Mg6BiSbN (F-43m)

This crystal was derived from Mg6Bi2N (Fm-3m) by replacing 50% of the Bi by Sb in an ordered pattern.

We optimised the atoms and lattice with plane-wave r2SCAN in VASP, keeping the symmetry. For comparison we relaxed it with the hybrid HSE06 (VASP), the machine-learned potential PET-MAD-S 1.6 and LAK (VASP).

Computing times, on virtual CPUs of a shared Intel Xeon server
Method | k-points | One run
r2SCAN (VASP) | 6×6×6 | not given
r2SCAN (GPAW) | 6×6×6 | 4 min on 8 CPUs
LAK (VASP) | 6×6×6 | not given
r2SCAN-L (VASP) | 6×6×6 | not given
HSE06 (VASP) | 6×6×6 | not given
PET-MAD-S 1.6 | n/a | under 1 s on 1 CPU
One run is the wall time to compute the 9-atom cell from scratch, at fixed geometry with those k-points, plus any analysis of its bands, orbitals and charges, which differs between methods. HSE06 (VASP) takes its exact exchange from every second k-point along each axis.

HSE06 tends to make a metal's bands too wide and its moments too large, so a GGA is often nearer to measurement. The density of states is a broadened average over interpolated bands, and can be 20% or more from the value at the Fermi level itself.

data_Mg6BiSbN
_symmetry_space_group_name_H-M 'F-43m'
_symmetry_Int_Tables_number 216
_cell_length_a 8.936
_cell_length_b 8.936
_cell_length_c 8.936
_cell_angle_alpha 90
_cell_angle_beta 90
_cell_angle_gamma 90
loop_
_atom_site_label
_atom_site_fract_x
_atom_site_fract_y
_atom_site_fract_z
N1 0 0 0
Mg1 0 0 0.2427
Sb1 0.25 0.25 0.75
Bi1 0.25 0.25 0.25

Method | Formation energy (eV/atom) | Volume per atom (Å³) | Bulk modulus (GPa) | Density of states within 0.4 eV of E_F (states/eV per atom)
r2SCAN | −0.415 | 19.82 | n/a | 0.39
HSE06 | −0.387 | 19.88 | n/a | 0.35
PET-MAD-S 1.6 | −0.436 | 19.88 | 54 | n/a
LAK | −0.273 | 20.14 | n/a | 0.38

It has no band gap in r2SCAN. It has none in HSE06 either.

At 0 K, PET-MAD-S 1.6 finds no imaginary vibration in a supercell of 72 atoms. Its r2SCAN energy of mixing from Mg6Bi2N and Mg6Sb2N in the Fm-3m structure is +3 meV/atom.